Relaxed structures: Ca2GaAl2

Films of Ca2GaAl2 with (010) faces were cut to different thicknesses. Each has the bulk's composition, and bare surfaces. Indices refer to the conventional cell of the ordered crystal (C2/m). The in-plane lattice was held at the bulk's, and all atoms relaxed.

The (010) surface of Ca2GaAl2 (C2/m), 4.5 Å film, relaxed in r2SCAN:
20
Lattice="11.0877 0.0038 0 -5.0425 9.7089 0 0 0 15.2266" pbc="T T F"
Al 5.1 1.257 6.181
Ca 4.796 4.57 6.243
Ca 1.249 5.143 6.243
Al 0.946 8.455 6.181
Ca 8.189 2.385 6.382
Ca -2.144 7.328 6.382
Ga 2.762 2.308 6.743
Ga 3.283 7.405 6.743
Al 1.276 0.148 7.11
Al 4.769 9.565 7.11
Al 7.29 4.711 8.117
Al -1.245 5.002 8.117
Ga 5.804 2.551 8.484
Ga 0.241 7.162 8.484
Ca 0.377 2.474 8.845
Ca 5.668 7.239 8.845
Ca 3.77 0.288 8.984
Al 3.467 3.601 9.045
Al 2.578 6.112 9.045
Ca 2.275 9.424 8.984

The (010) surface of Ca2GaAl2 (C2/m), 4.5 Å film, relaxed in PBEsol:
20
Lattice="10.9539 0 0 -4.9849 9.6369 0 0 0 15.2266" pbc="T T F"
Al 5.047 1.255 6.182
Al 0.922 8.382 6.182
Ca 4.749 4.554 6.262
Ca 1.22 5.083 6.262
Ca 8.114 2.42 6.403
Ca -2.145 7.217 6.403
Ga 2.723 2.313 6.74
Ga 3.246 7.324 6.74
Al 1.283 0.139 7.063
Al 4.686 9.498 7.063
Al 7.178 4.68 8.164
Al -1.209 4.957 8.164
Ga 5.739 2.506 8.486
Ga 0.23 7.131 8.486
Ca 0.347 2.399 8.824
Ca 5.622 7.238 8.824
Ca 3.713 0.264 8.965
Al 3.414 3.564 9.045
Al 2.555 6.073 9.045
Ca 2.256 9.373 8.965

The (010) surface of Ca2GaAl2 (C2/m), 6.7 Å film, relaxed in r2SCAN:
30
Lattice="11.0877 0.0038 0 -5.0425 9.7089 0 0 0 17.4531" pbc="T T F"
Al 5.311 1.421 6.385
Ca 4.855 4.693 6.426
Ca 1.19 5.02 6.426
Al 0.735 8.291 6.385
Ga 2.783 2.218 6.458
Ga 3.262 7.495 6.458
Ca 8.283 2.868 6.586
Ca -2.237 6.845 6.586
Al 1.342 0.05 6.694
Al 4.703 9.663 6.694
Ca 3.748 0.061 8.727
Ca 0.209 2.038 8.727
Ga 5.794 2.677 8.727
Al 3.156 3.448 8.727
Al -1.165 4.767 8.727
Al 7.21 4.945 8.727
Al 2.889 6.265 8.727
Ga 0.251 7.035 8.727
Ca 5.837 7.675 8.727
Ca 2.297 9.652 8.727
Al 1.342 0.05 10.759
Al 4.703 9.663 10.759
Ca 8.283 2.868 10.867
Ca -2.237 6.845 10.867
Ga 2.783 2.218 10.995
Ca 4.855 4.693 11.027
Ca 1.19 5.02 11.027
Ga 3.262 7.495 10.995
Al 5.311 1.421 11.068
Al 0.735 8.291 11.068

The (010) surface of Ca2GaAl2 (C2/m), 6.7 Å film, relaxed in PBEsol:
30
Lattice="10.9539 0 0 -4.9849 9.6369 0 0 0 17.4531" pbc="T T F"
Al 5.264 1.403 6.392
Ga 2.752 2.222 6.444
Ca 4.804 4.663 6.443
Ca 1.165 4.974 6.443
Ga 3.217 7.415 6.444
Al 0.705 8.234 6.392
Ca 8.201 2.851 6.604
Ca -2.232 6.785 6.604
Al 1.344 0.049 6.714
Al 4.625 9.587 6.714
Ca 3.707 0.053 8.727
Ca 0.196 2.012 8.727
Ga 5.713 2.649 8.727
Al 3.092 3.429 8.727
Al -1.139 4.735 8.727
Al 7.108 4.902 8.727
Al 2.877 6.208 8.727
Ga 0.256 6.988 8.727
Ca 5.773 7.625 8.727
Ca 2.262 9.584 8.727
Al 1.344 0.049 10.74
Al 4.625 9.587 10.74
Ca 8.201 2.851 10.85
Ca -2.232 6.785 10.85
Ga 2.752 2.222 11.009
Ca 4.804 4.663 11.01
Ca 1.165 4.974 11.01
Ga 3.217 7.415 11.009
Al 5.264 1.403 11.061
Al 0.705 8.234 11.061

The (010) surface of Ca2GaAl2 (C2/m), 8.9 Å film, relaxed in r2SCAN:
40
Lattice="11.0877 0.0038 0 -5.0425 9.7089 0 0 0 19.6797" pbc="T T F"
Al 1.29 0.172 6.313
Al 4.755 9.541 6.313
Al 5.298 1.376 6.41
Ca 4.848 4.715 6.44
Ca 1.197 4.998 6.44
Al 0.747 8.337 6.41
Ga 2.797 2.229 6.461
Ca 8.317 2.791 6.504
Ca -2.271 6.921 6.504
Ga 3.248 7.483 6.461
Al -1.182 4.704 8.547
Al 7.227 5.008 8.547
Ca 3.607 0.055 8.746
Ga 5.856 2.721 8.672
Ga 0.189 6.992 8.672
Ca 2.438 9.658 8.746
Ca 0.257 1.839 8.751
Al 3.197 3.405 8.758
Al 2.849 6.308 8.758
Ca 5.788 7.874 8.751
Al 5.37 1.454 10.922
Ca 8.309 3.02 10.929
Ca 4.959 4.804 10.934
Ca 1.086 4.909 10.934
Ca -2.264 6.693 10.929
Al 0.675 8.259 10.922
Ga 2.71 2.137 11.008
Ga 3.335 7.575 11.008
Al 9.748 0.154 11.132
Al -3.703 9.559 11.132
Ca 3.718 0.144 13.239
Ca 0.25 2.067 13.175
Ga 5.769 2.629 13.218
Ga 0.276 7.084 13.218
Ca 5.795 7.646 13.175
Ca 2.327 9.569 13.239
Al 3.269 3.483 13.27
Al 2.776 6.23 13.27
Al 7.277 4.686 13.367
Al -1.231 5.027 13.367

The (010) surface of Ca2GaAl2 (C2/m), 8.9 Å film, relaxed in PBEsol:
40
Lattice="10.9539 0 0 -4.9849 9.6369 0 0 0 19.6797" pbc="T T F"
Al 1.311 0.123 6.389
Al 5.257 1.361 6.412
Al 0.712 8.276 6.412
Al 4.658 9.514 6.389
Ga 2.759 2.241 6.459
Ca 8.225 2.795 6.538
Ca 4.793 4.67 6.456
Ca 1.176 4.967 6.456
Ca -2.256 6.842 6.538
Ga 3.21 7.396 6.459
Al -1.152 4.677 8.584
Al 7.121 4.959 8.584
Ca 3.572 0.054 8.741
Ca 0.24 1.831 8.743
Ga 5.765 2.687 8.674
Ga 0.204 6.95 8.674
Ca 5.729 7.806 8.743
Ca 2.397 9.583 8.741
Al 3.122 3.409 8.76
Al 2.847 6.228 8.76
Al 5.34 1.409 10.919
Ca 8.222 2.988 10.936
Ca 4.889 4.764 10.939
Ca 1.08 4.873 10.939
Ca -2.253 6.649 10.936
Al 0.629 8.228 10.919
Ga 2.697 2.132 11.005
Ga 3.272 7.505 11.005
Al 9.613 0.141 11.095
Al -3.644 9.496 11.095
Ca 0.237 2.024 13.141
Ca 5.732 7.613 13.141
Ca 3.668 0.148 13.224
Ga 5.703 2.578 13.221
Ga 0.266 7.059 13.221
Ca 2.301 9.489 13.224
Al 3.205 3.458 13.268
Al 7.15 4.696 13.291
Al -1.181 4.941 13.291
Al 2.764 6.179 13.268
